Crystal record: Mg5Zn3Se8 (R3m)

Mg5Zn3Se8 was derived from Mg5Zn3O8 (R3m; itself made from MgO by substitution) by replacing O by Se.

PBEsol: plane-wave DFT, gave the structure
HSE06: hybrid DFT, at the PBEsol geometry
MACE-MPA-0+D3(BJ): machine-learned potential, relaxed for itself

Computing times, on virtual CPUs of a shared Intel Xeon (Granite Rapids) server
Method | k-points | One run
PBEsol | 7×7×7 | 3.5 min on 2 CPUs
r2SCAN | 7×7×7 | 3.9 min on 2 CPUs
HSE06 | 4×4×4 | 2.5 min on 8 CPUs
MACE-MPA-0+D3(BJ) | n/a | under 1 s on 1 CPU
One run is the wall time to compute the 16-atom cell from scratch, at fixed geometry with those k-points, plus any analysis of its bands, orbitals and charges, which differs between methods.

A machine-learned potential finds that this structure, once disturbed, distorts and gains at least 43 meV per atom. The HSE06 k-mesh misses a band edge, which was reached by a step of 0.08 eV along the PBEsol bands.

Property | Method and value
Band gap (eV) | PBEsol gives 0.18, HSE06 gives 1.09
Formation energy (eV/atom) | PBEsol gives −0.928, MACE-MPA-0+D3(BJ) gives −0.998
Volume per atom (Å³) | PBEsol gives 19.52, MACE-MPA-0+D3(BJ) gives 19.36
Bulk modulus (GPa) | MACE-MPA-0+D3(BJ) gives 74

At 0 K, MACE-MPA-0+D3(BJ) finds no imaginary vibration in a supercell of 64 atoms.

The crystal is trigonal (R3m). Its primitive cell in extended XYZ format, in Å:
16
Lattice="-1.9041 3.298 0 -1.9041 -3.298 0 1.9041 -1.0993 24.8644" pbc="T T T"
Se -1.904 -1.099 1.453
Se 0 0 4.677
Se -1.904 1.099 7.634
Se -1.904 -1.099 10.83
Se 0 0 13.998
Se 0 -2.199 17.165
Se -1.904 -1.099 20.36
Se 0 0 23.339
Mg -1.904 1.099 3.065
Mg 0 0 9.248
Mg -1.904 1.099 12.413
Mg -1.904 -1.099 15.582
Mg 0 0 18.748
Zn -1.904 -1.099 24.847
Zn -1.904 -1.099 6.155
Zn 0 -2.199 21.834

Mg has 6 Se at 2.71 to 2.73 Å; Zn has 6 Se at 2.65 to 2.67 Å.